Relaxed structures: HfReS2Se2

In strained HfReS2Se2, one Se atom in 8 was replaced by P, As or Br. All runs used one cell of 24 atoms, in which the atoms and the lattice normal to the strained plane relaxed.

HfReS2Se2 (P-6m2), under +2.4% of biaxial strain in the (0001) plane (on the ordered crystal's own axes), relaxed in rev-vdW-DF2 (VASP):
{"group": "P-6m2", "cell": {"a": 3.525, "c": 12.262}, "sites": [["Hf", "1c", "1/3", "2/3", 0], ["Re", "1b", 0, 0, 0.5], ["S", "2h", "1/3", "2/3", 0.3865], ["Se", "2g", 0, 0, 0.1397]]}

P substituting for Se in HfReS2Se2 (P-6m2), under +2.4% of biaxial strain in the (0001) plane (on the ordered crystal's own axes), 1 in 8, relaxed in rev-vdW-DF2 (VASP):
{"group": "P3m1", "cell": {"a": 7.05, "c": 12.071}, "sites": [["Hf", "1c", "2/3", "1/3", 0.0001], ["Hf", "3d", 0.165, 0.3299, 0.0037], ["P", "1a", 0, 0, 0.1305], ["Re", "1a", 0, 0, 0.4993], ["Re", "3d", 0.0022, 0.5011, 0.4994], ["S", "1c", "2/3", "1/3", 0.3846], ["S", "1c", "2/3", "1/3", 0.6145], ["S", "3d", 0.166, 0.332, 0.3835], ["S", "3d", 0.1662, 0.3325, 0.6152], ["Se", "1a", 0, 0, 0.8557], ["Se", "3d", 0.5, 0.0001, 0.86], ["Se", "3d", 0.5009, 0.0018, 0.1432]]}

As substituting for Se in HfReS2Se2 (P-6m2), under +2.4% of biaxial strain in the (0001) plane (on the ordered crystal's own axes), 1 in 8, relaxed in rev-vdW-DF2 (VASP):
{"group": "P3m1", "cell": {"a": 7.05, "c": 12.158}, "sites": [["As", "1a", 0, 0, 0.1428], ["Hf", "1c", "2/3", "1/3", 0.0044], ["Hf", "3d", 0.1654, 0.3308, 0.9998], ["Re", "1a", 0, 0, 0.4998], ["Re", "3d", 0, 0.5, 0.4993], ["S", "1c", "2/3", "1/3", 0.3846], ["S", "1c", "2/3", "1/3", 0.6138], ["S", "3d", 0.166, 0.3321, 0.3846], ["S", "3d", 0.1667, 0.3335, 0.6141], ["Se", "1a", 0, 0, 0.8559], ["Se", "3d", 0.0007, 0.5003, 0.1418], ["Se", "3d", 0.501, 0.002, 0.86]]}

Br substituting for Se in HfReS2Se2 (P-6m2), under +2.4% of biaxial strain in the (0001) plane (on the ordered crystal's own axes), 1 in 8, relaxed in rev-vdW-DF2 (VASP):
{"group": "P3m1", "cell": {"a": 7.05, "c": 12.325}, "sites": [["Br", "1a", 0, 0, 0.1448], ["Hf", "1c", "2/3", "1/3", 0.999], ["Hf", "3d", 0.1709, 0.3418, 0.9969], ["Re", "1a", 0, 0, 0.5007], ["Re", "3d", 0.5053, 0.0107, 0.5007], ["S", "1c", "2/3", "1/3", 0.3851], ["S", "1c", "2/3", "1/3", 0.6163], ["S", "3d", 0.1679, 0.3358, 0.6126], ["S", "3d", 0.1682, 0.3364, 0.3891], ["Se", "1a", 0, 0, 0.866], ["Se", "3d", 0.0001, 0.5001, 0.8584], ["Se", "3d", 0.0006, 0.5003, 0.1384]]}
